Ag2CuIn (Pmmm)

Ag2CuIn was built from Ag2CuAl (P2/m; itself made from Cu by substitution) by replacing Al by In.

We optimised the atoms and lattice with plane-wave PBEsol, keeping the symmetry. For comparison we relaxed it with the hybrid HSE06.

Computing times, on virtual CPUs of a shared AMD EPYC server
Method | k-points | One run
PBEsol | 9×14×9 | 74 s on 1 CPU
r2SCAN | 9×14×9 | 91 s on 1 CPU
HISS | 7×11×7 | 55 s on 4 CPUs
HSE06 | 7×11×7 | 52 s on 4 CPUs
One run is the wall time to compute the 4-atom cell from scratch, at fixed geometry with those k-points, plus any analysis of its bands, orbitals and charges, which differs between methods.

The cell's proportions changed by 92% as it relaxed. The plasma energy is the unscreened one, from the bands' slopes on the Fermi surface, which was sampled on a fine grid of its own, and not on the k-mesh. It is not the plasmon's energy, which is shifted by transitions between bands. Among metals that have been measured, Drude fits to optical data mostly come within 10% of such values for simple and noble metals. They are up to about 40% lower for transition metals and their compounds, and lower still for strongly correlated ones. The mean over directions is a root mean square. The resistivity is only the part that phonons cause in a perfect, ordered crystal, by the Boltzmann equation with harmonic phonons and no thermal expansion. In tests, half of 74 compounds measured 1.1 to 2 times r2SCAN's value, or 1.2 to 2.1 times PBEsol's, in part from their defects. A quarter measured more, carbides often several times as much, and a few about a third less than was computed. The mean over directions is the inverse of the mean conductivity, and is near a polycrystal's value. HSE06 tends to make a metal's bands too wide and its moments too large, so a GGA is often nearer to measurement.

Method | Formation energy (eV/atom) | Volume per atom (Å³) | Resistivity from phonons at 300 K (mean over directions), in μΩ cm | Drude plasma energy (mean over directions), in eV
PBEsol | 0.015 | 16.43 | 6.36 | 8.43
HSE06 | −0.022 | 17.29 | n/a | n/a

It has no band gap in PBEsol. It has none in HISS or HSE06 either.

At 0 K, PBEsol finds no imaginary vibration in a supercell of 108 atoms. The machine-learned potential PET-OMat-S relaxes the crystal into a higher symmetry, or very nearly so.

data_Ag2CuIn
_symmetry_space_group_name_H-M 'Pmmm'
_symmetry_Int_Tables_number 47
_cell_length_a 3.916
_cell_length_b 4.063
_cell_length_c 4.13
_cell_angle_alpha 90
_cell_angle_beta 90
_cell_angle_gamma 90
loop_
_atom_site_label
_atom_site_fract_x
_atom_site_fract_y
_atom_site_fract_z
In1 0.5 0 0.5
Cu1 0 0.5 0.5
Ag1 0 0 0
Ag2 0.5 0.5 0